Relaxed structures: Mg3PdAl3Ge2

In Mg3PdAl3Ge2, a fraction x of the Ge atoms was replaced by Sn. Every composition used one cell of 9 atoms with 2 of these sites, and the atoms and the lattice relaxed.

Mg3PdAl3Ge2 (P-62m), relaxed in PBEsol (our DFT code):
{"group": "P-62m", "cell": {"a": 6.74, "c": 3.998}, "sites": [["Al", "3g", 0, 0.2438, 0.5], ["Ge", "2d", "1/3", "2/3", 0.5], ["Mg", "3f", 0, 0.5964, 0], ["Pd", "1a", 0, 0, 0]]}

Mg3PdAl3Ge2 (P-62m), relaxed in WC (GPAW):
{"group": "P-62m", "cell": {"a": 6.759, "c": 4.006}, "sites": [["Al", "3g", 0, 0.2437, 0.5], ["Ge", "2d", "1/3", "2/3", 0.5], ["Mg", "3f", 0, 0.5971, 0], ["Pd", "1a", 0, 0, 0]]}

Mg3PdAl3Ge2 (P-62m), relaxed in vdW-DF3-opt2 (Quantum ESPRESSO):
{"group": "P-62m", "cell": {"a": 6.761, "c": 4.011}, "sites": [["Al", "3g", 0, 0.2449, 0.5], ["Ge", "2d", "1/3", "2/3", 0.5], ["Mg", "3f", 0, 0.5973, 0], ["Pd", "1a", 0, 0, 0]]}

Mg3PdAl3Ge2 (P-62m), relaxed in HSE06 (our DFT code):
{"group": "P-62m", "cell": {"a": 6.753, "c": 4.012}, "sites": [["Al", "3g", 0, 0.2442, 0.5], ["Ge", "2d", "1/3", "2/3", 0.5], ["Mg", "3f", 0, 0.5971, 0], ["Pd", "1a", 0, 0, 0]]}

Mg3PdAl3SnGe (P-6), relaxed in PBEsol (our DFT code):
{"group": "P-6", "cell": {"a": 6.942, "c": 4.01}, "sites": [["Al", "3k", 0.0107, 0.2421, 0.5], ["Ge", "1d", "1/3", "2/3", 0.5], ["Mg", "3j", 0.0202, 0.6175, 0], ["Pd", "1a", 0, 0, 0], ["Sn", "1f", "2/3", "1/3", 0.5]]}

Mg3PdAl3SnGe (P-6), relaxed in WC (GPAW):
{"group": "P-6", "cell": {"a": 6.951, "c": 4.023}, "sites": [["Al", "3k", 0.0103, 0.242, 0.5], ["Ge", "1d", "1/3", "2/3", 0.5], ["Mg", "3j", 0.0197, 0.6177, 0], ["Pd", "1a", 0, 0, 0], ["Sn", "1f", "2/3", "1/3", 0.5]]}

Mg3PdAl3SnGe (P-6), relaxed in vdW-DF3-opt2 (Quantum ESPRESSO):
{"group": "P-6", "cell": {"a": 6.972, "c": 4.025}, "sites": [["Al", "3k", 0.0108, 0.243, 0.5], ["Ge", "1d", "1/3", "2/3", 0.5], ["Mg", "3j", 0.0211, 0.6193, 0], ["Pd", "1a", 0, 0, 0], ["Sn", "1f", "2/3", "1/3", 0.5]]}

Mg3PdAl3SnGe (P-6), relaxed in HSE06 (our DFT code):
{"group": "P-6", "cell": {"a": 6.965, "c": 4.018}, "sites": [["Al", "3k", 0.0101, 0.2422, 0.5], ["Ge", "1d", "1/3", "2/3", 0.5], ["Mg", "3j", 0.0213, 0.6197, 0], ["Pd", "1a", 0, 0, 0], ["Sn", "1f", "2/3", "1/3", 0.5]]}

Mg3PdAl3Sn2 (P-62m), relaxed in PBEsol (our DFT code):
{"group": "P-62m", "cell": {"a": 7.126, "c": 4.049}, "sites": [["Al", "3g", 0, 0.2297, 0.5], ["Mg", "3f", 0, 0.6226, 0], ["Pd", "1a", 0, 0, 0], ["Sn", "2d", "1/3", "2/3", 0.5]]}

Mg3PdAl3Sn2 (P-62m), relaxed in vdW-DF3-opt2 (Quantum ESPRESSO):
{"group": "P-62m", "cell": {"a": 7.16, "c": 4.069}, "sites": [["Al", "3g", 0, 0.2301, 0.5], ["Mg", "3f", 0, 0.6242, 0], ["Pd", "1a", 0, 0, 0], ["Sn", "2d", "1/3", "2/3", 0.5]]}

Mg3PdAl3Sn2 (P-62m), relaxed in HSE06 (our DFT code):
{"group": "P-62m", "cell": {"a": 7.147, "c": 4.064}, "sites": [["Al", "3g", 0, 0.2297, 0.5], ["Mg", "3f", 0, 0.6248, 0], ["Pd", "1a", 0, 0, 0], ["Sn", "2d", "1/3", "2/3", 0.5]]}
